Relaxed structures: MoSeTe

In MoSeTe, every Mo atom was replaced by Zr, Sn or W. Each began in the structure of MoSeTe, and the atoms and the lattice relaxed within its symmetry.

MoSeTe (P63mc), relaxed in rev-vdW-DF2 (CP2K):
{"group": "P6_3mc", "cell": {"a": 3.47, "c": 13.67}, "sites": [["Mo", "2b", "1/3", "2/3", 0.2562], ["Se", "2b", "1/3", "2/3", 0.8752], ["Te", "2b", "1/3", "2/3", 0.6186]]}

ZrSeTe (P63mc), relaxed in PBE+D3(BJ) (VASP) (doubtful):
{"group": "P6_3mc", "cell": {"a": 3.765, "c": 13.165}, "sites": [["Se", "2b", "1/3", "2/3", 0.8792], ["Te", "2b", "1/3", "2/3", 0.6109], ["Zr", "2b", "1/3", "2/3", 0.2599]]}

ZrSeTe (P63mc), relaxed in rev-vdW-DF2 (CP2K):
{"group": "P6_3mc", "cell": {"a": 3.818, "c": 13.583}, "sites": [["Se", "2b", "1/3", "2/3", 0.8761], ["Te", "2b", "1/3", "2/3", 0.6144], ["Zr", "2b", "1/3", "2/3", 0.2594]]}

SnSeTe (P63mc), unstable to distortion according to a learned potential, relaxed in PBE+D3(BJ) (VASP):
{"group": "P6_3mc", "cell": {"a": 3.981, "c": 11.96}, "sites": [["Se", "2b", "1/3", "2/3", 0.9014], ["Sn", "2b", "1/3", "2/3", 0.2561], ["Te", "2b", "1/3", "2/3", 0.5925]]}

SnSeTe (P63mc), unstable to distortion according to a learned potential, relaxed in rev-vdW-DF2 (CP2K):
{"group": "P6_3mc", "cell": {"a": 4.105, "c": 12.137}, "sites": [["Se", "2b", "1/3", "2/3", 0.9016], ["Sn", "2b", "1/3", "2/3", 0.2549], ["Te", "2b", "1/3", "2/3", 0.5935]]}

WSeTe (P63mc), relaxed in rev-vdW-DF2 (CP2K):
{"group": "P6_3mc", "cell": {"a": 3.455, "c": 13.69}, "sites": [["Se", "2b", "1/3", "2/3", 0.875], ["Te", "2b", "1/3", "2/3", 0.6187], ["W", "2b", "1/3", "2/3", 0.2564]]}

SnSeTe (P63mc), held on the lattice of MoSeTe, relaxed in PBE+D3(BJ) (VASP):
{"group": "P6_3mc", "cell": {"a": 3.386, "c": 13.17}, "sites": [["Se", "2b", "1/3", "2/3", 0.9073], ["Sn", "2b", "1/3", "2/3", 0.2627], ["Te", "2b", "1/3", "2/3", 0.5801]]}

SnSeTe (P63mc), held on the lattice of MoSeTe, relaxed in rev-vdW-DF2 (CP2K):
{"group": "P6_3mc", "cell": {"a": 3.47, "c": 13.674}, "sites": [["Se", "2b", "1/3", "2/3", 0.903], ["Sn", "2b", "1/3", "2/3", 0.2657], ["Te", "2b", "1/3", "2/3", 0.5813]]}
